Mo2Co3Pt4 (C2/m)

This crystal was modelled from W2Co3Pt4 (C2/m) by replacing W by Mo.

Our DFT code relaxed the cell in PBEsol, with our DFT code's soft PAW datasets, plane waves to 420 eV, Gaussian smearing of 0.1 eV. That geometry also served for LDA (VASP). A copy was also relaxed with the machine-learned potential PET-OMat-S.

Computing times, on virtual CPUs of a shared AMD EPYC server
Method | k-points | One run
PBEsol (our DFT code) | 9×9×4 | 75 s on 2 CPUs
LDA (VASP) | 9×9×4 | not given
PET-OMat-S | n/a | under 1 s on 1 CPU
PBEsol+DMFT (w2dynamics) | 10×10×10 | not given
One run is the wall time to compute the 9-atom cell from scratch, at fixed geometry with those k-points, plus any analysis of its bands, orbitals and charges, which differs between methods. DMFT's k-points and times are for primitive cells, which can have fewer atoms, and one run covers its bands and all the iterations of its loop.

The density of states is a broadened average over interpolated bands, and can be 20% or more from the value at the Fermi level itself. Bulk Mo2Co3Pt4 was computed with parallel spins. At its relaxed geometry under PBEsol, the lower of two antiparallel starts ends within 15 meV per magnetic atom, so the true order is left open.

Property | Method and value
Formation energy (eV/atom) | PBEsol gives −0.193, PET-OMat-S gives −0.185
Spin moment per atom (μB) | PBEsol gives 0.32, LDA gives 0.27
Volume per atom (Å³) | PBEsol gives 13.46, PET-OMat-S gives 13.91
Bulk modulus (GPa) | PBEsol gives 277, PET-OMat-S gives 231
Density of states within 0.4 eV of E_F (states/eV per atom) | PBEsol gives 0.92, LDA gives 1.01

It has no band gap in PBEsol, and the states at the Fermi level are mainly Co d and Pt d. The hybrid HSE06 in our DFT code has no result, as its electronic state failed the program's own checks. Dynamical mean-field theory (PBEsol+DMFT in w2dynamics; U = 7.3 eV and J = 0.88 eV on Co d; U = 3.2 eV and J = 0.53 eV on Mo d) describes the paramagnet at 600 K. Such results depend on U and J. The paramagnet is a Fermi liquid. It has a mass enhancement of 1.8 and unscreened d moments of up to 0.8 μB.

At 0 K, PBEsol finds no imaginary vibration at the zone centre.

data_Mo2Co3Pt4
_symmetry_space_group_name_H-M 'C2/m'
_symmetry_Int_Tables_number 12
_cell_length_a 8.583
_cell_length_b 3.765
_cell_length_c 7.958
_cell_angle_alpha 90
_cell_angle_beta 109.64
_cell_angle_gamma 90
loop_
_atom_site_label
_atom_site_fract_x
_atom_site_fract_y
_atom_site_fract_z
Co1 0 0 0
Co2 0.3256 0 0.4476
Mo1 0.6746 0 0.2382
Pt1 0.0078 0 0.3348
Pt2 0.3352 0 0.11